Relaxed structures: Mo2STe3

Biaxial strain was applied to Mo2STe3 in the (010) plane. Positive strain is tensile. Indices refer to the conventional cell of the ordered crystal (Imm2). The atoms and the rest of the lattice relaxed, so that the only stress is the imposed one.

Mo2STe3 (Imm2), relaxed in optB88-vdW (CP2K):
{"group": "Imm2", "cell": {"a": 3.519, "b": 28.686, "c": 6.056}, "sites": [["Mo", "2a", 0, 0, 0.6663], ["Mo", "2b", 0, 0.5, 0.6624], ["Mo", "4d", 0, 0.2501, 0.3361], ["S", "4d", 0, 0.2001, 0.6678], ["Te", "4d", 0, 0.0645, 0.3315], ["Te", "4d", 0, 0.3167, 0.6709], ["Te", "4d", 0, 0.4346, 0.3294]]}

Mo2STe3 (Imm2), -1% biaxial strain in the (010) plane, relaxed in r2SCAN+rVV10 (VASP):
{"group": "Imm2", "cell": {"a": 3.408, "b": 28.441, "c": 5.878}, "sites": [["Mo", "2a", 0, 0, 0.3336], ["Mo", "2b", 0, 0.5, 0.3375], ["Mo", "4d", 0, 0.2501, 0.664], ["S", "4d", 0, 0.1997, 0.3321], ["Te", "4d", 0, 0.0647, 0.6682], ["Te", "4d", 0, 0.3168, 0.3298], ["Te", "4d", 0, 0.4344, 0.6703]]}

Mo2STe3 (Imm2), -1% biaxial strain in the (010) plane, relaxed in rev-vdW-DF2 (VASP):
{"group": "Imm2", "cell": {"a": 3.401, "b": 28.152, "c": 5.861}, "sites": [["Mo", "2a", 0, 0, 0.3329], ["Mo", "2b", 0, 0.5, 0.3382], ["Mo", "4d", 0, 0.2502, 0.6641], ["S", "4d", 0, 0.1986, 0.3323], ["Te", "4d", 0, 0.0659, 0.6681], ["Te", "4d", 0, 0.3179, 0.3294], ["Te", "4d", 0, 0.433, 0.6706]]}

Mo2STe3 (Imm2), -1% biaxial strain in the (010) plane, relaxed in optB88-vdW (CP2K):
{"group": "Imm2", "cell": {"a": 3.484, "b": 28.854, "c": 5.995}, "sites": [["Mo", "2a", 0, 0, 0.3379], ["Mo", "2b", 0, 0.5, 0.3337], ["Mo", "4d", 0, 0.2499, 0.6638], ["S", "4d", 0, 0.3, 0.3319], ["Te", "4d", 0, 0.0655, 0.6707], ["Te", "4d", 0, 0.1833, 0.3291], ["Te", "4d", 0, 0.4354, 0.6687]]}

Mo2STe3 (Imm2), -0.5% biaxial strain in the (010) plane, relaxed in r2SCAN+rVV10 (VASP):
{"group": "Imm2", "cell": {"a": 3.426, "b": 28.362, "c": 5.908}, "sites": [["Mo", "2a", 0, 0, 0.6624], ["Mo", "2b", 0, 0.5, 0.6662], ["Mo", "4d", 0, 0.2499, 0.3361], ["S", "4d", 0, 0.3002, 0.6679], ["Te", "4d", 0, 0.0655, 0.3295], ["Te", "4d", 0, 0.1833, 0.6705], ["Te", "4d", 0, 0.4353, 0.3317]]}

Mo2STe3 (Imm2), -0.5% biaxial strain in the (010) plane, relaxed in rev-vdW-DF2 (VASP):
{"group": "Imm2", "cell": {"a": 3.418, "b": 28.066, "c": 5.89}, "sites": [["Mo", "2a", 0, 0, 0.3331], ["Mo", "2b", 0, 0.5, 0.3383], ["Mo", "4d", 0, 0.2502, 0.6639], ["S", "4d", 0, 0.1987, 0.3322], ["Te", "4d", 0, 0.0659, 0.6682], ["Te", "4d", 0, 0.3179, 0.3291], ["Te", "4d", 0, 0.433, 0.6708]]}

Mo2STe3 (Imm2), -0.5% biaxial strain in the (010) plane, relaxed in optB88-vdW (CP2K):
{"group": "Imm2", "cell": {"a": 3.501, "b": 28.769, "c": 6.026}, "sites": [["Mo", "2a", 0, 0, 0.3338], ["Mo", "2b", 0, 0.5, 0.3378], ["Mo", "4d", 0, 0.2501, 0.6638], ["S", "4d", 0, 0.2001, 0.332], ["Te", "4d", 0, 0.0646, 0.6686], ["Te", "4d", 0, 0.3167, 0.3291], ["Te", "4d", 0, 0.4346, 0.6707]]}

Mo2STe3 (Imm2), +0.5% biaxial strain in the (010) plane, relaxed in r2SCAN+rVV10 (VASP):
{"group": "Imm2", "cell": {"a": 3.46, "b": 28.208, "c": 5.967}, "sites": [["Mo", "2a", 0, 0, 0.3337], ["Mo", "2b", 0, 0.5, 0.3374], ["Mo", "4d", 0, 0.2501, 0.6641], ["S", "4d", 0, 0.1999, 0.3324], ["Te", "4d", 0, 0.0646, 0.6682], ["Te", "4d", 0, 0.3167, 0.3294], ["Te", "4d", 0, 0.4347, 0.6703]]}

Mo2STe3 (Imm2), +0.5% biaxial strain in the (010) plane, relaxed in rev-vdW-DF2 (VASP):
{"group": "Imm2", "cell": {"a": 3.453, "b": 27.923, "c": 5.949}, "sites": [["Mo", "2a", 0, 0, 0.6671], ["Mo", "2b", 0, 0.5, 0.6623], ["Mo", "4d", 0, 0.2503, 0.3356], ["S", "4d", 0, 0.1988, 0.6672], ["Te", "4d", 0, 0.0658, 0.3322], ["Te", "4d", 0, 0.3178, 0.6707], ["Te", "4d", 0, 0.4332, 0.3296]]}

Mo2STe3 (Imm2), +0.5% biaxial strain in the (010) plane, relaxed in optB88-vdW (CP2K):
{"group": "Imm2", "cell": {"a": 3.536, "b": 28.602, "c": 6.086}, "sites": [["Mo", "2a", 0, 0, 0.3376], ["Mo", "2b", 0, 0.5, 0.3337], ["Mo", "4d", 0, 0.2499, 0.664], ["S", "4d", 0, 0.2999, 0.3323], ["Te", "4d", 0, 0.0653, 0.6706], ["Te", "4d", 0, 0.1833, 0.329], ["Te", "4d", 0, 0.4355, 0.6685]]}

Mo2STe3 (Imm2), +1% biaxial strain in the (010) plane, relaxed in r2SCAN+rVV10 (VASP):
{"group": "Imm2", "cell": {"a": 3.477, "b": 28.133, "c": 5.997}, "sites": [["Mo", "2a", 0, 0, 0.6629], ["Mo", "2b", 0, 0.5, 0.6664], ["Mo", "4d", 0, 0.2499, 0.3357], ["S", "4d", 0, 0.3001, 0.6673], ["Te", "4d", 0, 0.0653, 0.3299], ["Te", "4d", 0, 0.1833, 0.6705], ["Te", "4d", 0, 0.4355, 0.332]]}

Mo2STe3 (Imm2), +1% biaxial strain in the (010) plane, relaxed in rev-vdW-DF2 (VASP):
{"group": "Imm2", "cell": {"a": 3.47, "b": 27.847, "c": 5.979}, "sites": [["Mo", "2a", 0, 0, 0.3329], ["Mo", "2b", 0, 0.5, 0.3375], ["Mo", "4d", 0, 0.2503, 0.6645], ["S", "4d", 0, 0.1988, 0.333], ["Te", "4d", 0, 0.0657, 0.6677], ["Te", "4d", 0, 0.3178, 0.3293], ["Te", "4d", 0, 0.4333, 0.6703]]}

Mo2STe3 (Imm2), +1% biaxial strain in the (010) plane, relaxed in optB88-vdW (CP2K):
{"group": "Imm2", "cell": {"a": 3.554, "b": 28.519, "c": 6.116}, "sites": [["Mo", "2a", 0, 0, 0.6663], ["Mo", "2b", 0, 0.5, 0.6625], ["Mo", "4d", 0, 0.2502, 0.3359], ["S", "4d", 0, 0.2001, 0.6675], ["Te", "4d", 0, 0.0645, 0.3316], ["Te", "4d", 0, 0.3167, 0.6711], ["Te", "4d", 0, 0.4347, 0.3295]]}

Mo2STe3 (Imm2), +1% biaxial strain in the (010) plane, other dimensions held, relaxed in r2SCAN+rVV10 (VASP):
{"group": "Imm2", "cell": {"a": 3.477, "b": 28.284, "c": 5.997}, "sites": [["Mo", "2a", 0, 0, 0.6667], ["Mo", "2b", 0, 0.5, 0.6636], ["Mo", "4d", 0, 0.2501, 0.3352], ["S", "4d", 0, 0.2002, 0.6669], ["Te", "4d", 0, 0.0642, 0.3324], ["Te", "4d", 0, 0.3164, 0.6698], ["Te", "4d", 0, 0.4351, 0.3305]]}

Mo2STe3 (Imm2), +1% biaxial strain in the (010) plane, other dimensions held, relaxed in rev-vdW-DF2 (VASP):
{"group": "Imm2", "cell": {"a": 3.47, "b": 27.996, "c": 5.979}, "sites": [["Mo", "2a", 0, 0, 0.3328], ["Mo", "2b", 0, 0.5, 0.337], ["Mo", "4d", 0, 0.2502, 0.6647], ["S", "4d", 0, 0.1991, 0.3332], ["Te", "4d", 0, 0.0654, 0.6675], ["Te", "4d", 0, 0.3175, 0.3298], ["Te", "4d", 0, 0.4337, 0.6699]]}

Mo2STe3 (Imm2), +1% biaxial strain in the (010) plane, other dimensions held, relaxed in optB88-vdW (CP2K):
{"group": "Imm2", "cell": {"a": 3.554, "b": 28.686, "c": 6.116}, "sites": [["Mo", "2a", 0, 0, 0.6669], ["Mo", "2b", 0, 0.5, 0.6634], ["Mo", "4d", 0, 0.2501, 0.3353], ["S", "4d", 0, 0.2004, 0.6669], ["Te", "4d", 0, 0.0642, 0.3322], ["Te", "4d", 0, 0.3164, 0.6703], ["Te", "4d", 0, 0.4351, 0.3302]]}
